Relaxed structures: Sc2NiAg

Films of Sc2NiAg with (110) faces were cut to different thicknesses. Each has the bulk's composition, and bare surfaces. Indices refer to the conventional cell of the ordered crystal (P4/mmm). The in-plane lattice was held at the bulk's, and all atoms relaxed.

Sc2NiAg (P4/mmm), relaxed in r2SCAN+rVV10:
{"group": "P4/mmm", "cell": {"a": 3.204, "c": 6.83}, "sites": [["Ag", "1d", 0.5, 0.5, 0.5], ["Ni", "1c", 0.5, 0.5, 0], ["Sc", "2g", 0, 0, 0.2227]]}

The (110) surface of Sc2NiAg (P4/mmm), 4.5 Å film, relaxed in r2SCAN:
8
Lattice="6.8765 0 0 0 4.5431 0 0 0 15.2441" pbc="T T F"
Sc 1.549 2.272 6.447
Sc 5.327 2.272 6.447
Ag 3.438 0 6.691
Ni 0 0 6.885
Ni 0 2.272 8.359
Ag 3.438 2.272 8.553
Sc 1.549 0 8.797
Sc 5.327 0 8.797

The (110) surface of Sc2NiAg (P4/mmm), 4.5 Å film, relaxed in PBEsol:
8
Lattice="6.8054 0 0 0 4.5053 0 0 0 15.2441" pbc="T T F"
Sc 1.54 2.253 6.449
Sc 5.265 2.253 6.449
Ag 3.403 0 6.701
Ni 0 0 6.89
Ni 0 2.253 8.354
Ag 3.403 2.253 8.543
Sc 1.54 0 8.795
Sc 5.265 0 8.795

The (110) surface of Sc2NiAg (P4/mmm), 4.5 Å film, relaxed in r2SCAN+rVV10:
8
Lattice="6.8319 0 0 0 4.5299 0 0 0 15.2441" pbc="T T F"
Sc 1.542 2.265 6.438
Sc 5.29 2.265 6.438
Ag 3.416 0 6.696
Ni 0 0 6.884
Ni 0 2.265 8.36
Ag 3.416 2.265 8.549
Sc 1.542 0 8.806
Sc 5.29 0 8.806

The (110) surface of Sc2NiAg (P4/mmm), 6.7 Å film, relaxed in r2SCAN:
12
Lattice="6.8765 0 0 0 4.5431 0 0 0 17.4882" pbc="T T F"
Sc 1.53 2.272 6.462
Sc 5.346 2.272 6.462
Ag 3.438 0 6.633
Ni 0 0 6.775
Sc 1.541 0 8.744
Sc 5.336 0 8.744
Ni 0 2.272 8.744
Ag 3.438 2.272 8.744
Ni 0 0 10.713
Ag 3.438 0 10.855
Sc 1.53 2.272 11.026
Sc 5.346 2.272 11.026

The (110) surface of Sc2NiAg (P4/mmm), 6.7 Å film, relaxed in PBEsol:
12
Lattice="6.8054 0 0 0 4.5053 0 0 0 17.4882" pbc="T T F"
Sc 1.522 2.253 6.48
Sc 5.283 2.253 6.48
Ag 3.403 0 6.647
Ni 0 0 6.785
Sc 1.53 0 8.744
Sc 5.275 0 8.744
Ni 0 2.253 8.744
Ag 3.403 2.253 8.744
Ni 0 0 10.703
Ag 3.403 0 10.841
Sc 1.522 2.253 11.008
Sc 5.283 2.253 11.008

The (110) surface of Sc2NiAg (P4/mmm), 6.7 Å film, relaxed in r2SCAN+rVV10:
12
Lattice="6.8319 0 0 0 4.5299 0 0 0 17.4882" pbc="T T F"
Sc 1.527 2.265 6.456
Sc 5.305 2.265 6.456
Ag 3.416 0 6.636
Ni 0 0 6.777
Sc 1.536 0 8.744
Sc 5.296 0 8.744
Ni 0 2.265 8.744
Ag 3.416 2.265 8.744
Ni 0 0 10.711
Ag 3.416 0 10.852
Sc 1.527 2.265 11.032
Sc 5.305 2.265 11.032

The (110) surface of Sc2NiAg (P4/mmm), 9.0 Å film, relaxed in r2SCAN:
16
Lattice="6.8765 0 0 0 4.5431 0 0 0 19.7324" pbc="T T F"
Sc 1.542 2.272 6.397
Sc 5.335 2.272 6.397
Ag 3.438 0 6.652
Ni 0 0 6.754
Ni 0 2.272 8.416
Ag 3.438 2.272 8.688
Sc 1.5 0 8.759
Sc 5.376 0 8.759
Ag 3.438 0 11.044
Sc 1.5 2.272 10.974
Sc 5.376 2.272 10.974
Ni 0 0 11.316
Ni 0 2.272 12.978
Ag 3.438 2.272 13.08
Sc 1.542 0 13.335
Sc 5.335 0 13.335

The (110) surface of Sc2NiAg (P4/mmm), 9.0 Å film, relaxed in PBEsol:
16
Lattice="6.8054 0 0 0 4.5053 0 0 0 19.7324" pbc="T T F"
Sc 1.536 2.253 6.418
Sc 5.269 2.253 6.418
Ag 3.403 0 6.678
Ni 0 0 6.779
Ni 0 2.253 8.43
Ag 3.403 2.253 8.688
Sc 1.494 0 8.771
Sc 5.311 0 8.771
Ag 3.403 0 11.045
Sc 1.494 2.253 10.962
Sc 5.311 2.253 10.962
Ni 0 0 11.303
Ni 0 2.253 12.954
Ag 3.403 2.253 13.054
Sc 1.536 0 13.314
Sc 5.269 0 13.314

The (110) surface of Sc2NiAg (P4/mmm), 9.0 Å film, relaxed in r2SCAN+rVV10:
16
Lattice="6.8319 0 0 0 4.5299 0 0 0 19.7324" pbc="T T F"
Sc 1.538 2.265 6.395
Sc 5.294 2.265 6.395
Ag 3.416 0 6.66
Ni 0 0 6.759
Ni 0 2.265 8.423
Ag 3.416 2.265 8.691
Sc 1.496 0 8.764
Sc 5.336 0 8.764
Ag 3.416 0 11.042
Sc 1.496 2.265 10.968
Sc 5.336 2.265 10.968
Ni 0 0 11.31
Ni 0 2.265 12.973
Ag 3.416 2.265 13.072
Sc 1.538 0 13.338
Sc 5.294 0 13.338
